Crystal record: ZnVO3 (Cmcm)

ZnVO3 was derived from MgVO3 (Cmc21) by replacing Mg by Zn.

We optimised the atoms and lattice with plane-wave r2SCAN in VASP, keeping the symmetry. For comparison we relaxed it with PBEsol (VASP) and the machine-learned potential MACE-MPA-0.

Computing times, on virtual CPUs of a shared AMD EPYC server
Method | k-points | One run
r2SCAN (VASP) | 6×6×6 | 5.8 min on 16 CPUs
PBEsol (VASP) | 6×6×6 | 2.4 min on 8 CPUs
MACE-MPA-0 | n/a | under 1 s on 1 CPU
One run is the wall time to compute the 10-atom cell from scratch, at fixed geometry with those k-points, plus any analysis of its bands, orbitals and charges, which differs between methods.

Bulk ZnVO3 was computed with parallel spins. At its relaxed geometry under PBEsol, one antiparallel start ends within 15 meV per magnetic atom, so the true order is left open.

Property | Method and value
Band gap (eV) | r2SCAN gives 1.66, PBEsol gives 0.67
Formation energy (eV/atom) | r2SCAN gives −2.260, PBEsol gives −2.033
Spin moment per atom (μB) | r2SCAN gives 0.20, PBEsol gives 0.20
Volume per atom (Å³) | r2SCAN gives 13.99, PBEsol gives 13.89, MACE-MPA-0 gives 14.69
Bulk modulus (GPa) | MACE-MPA-0 gives 108

In r2SCAN the valence edge is mainly V d; the conduction edge is mainly V d.

At 0 K, MACE-MPA-0 finds no imaginary vibration in a supercell of 80 atoms.

Orthorhombic, Cmcm (No. 63), with a = 5.271 Å, b = 10.171 Å, c = 5.219 Å
O 8e (0.236, 0, 0), 4c (0, 0.2345, 3/4)
Zn 4c (0, 0.5782, 1/4)
V 4c (0, 0.0714, 3/4)

V has 5 O at 1.66 to 1.94 Å; Zn has 5 O at 1.90 to 2.07 Å.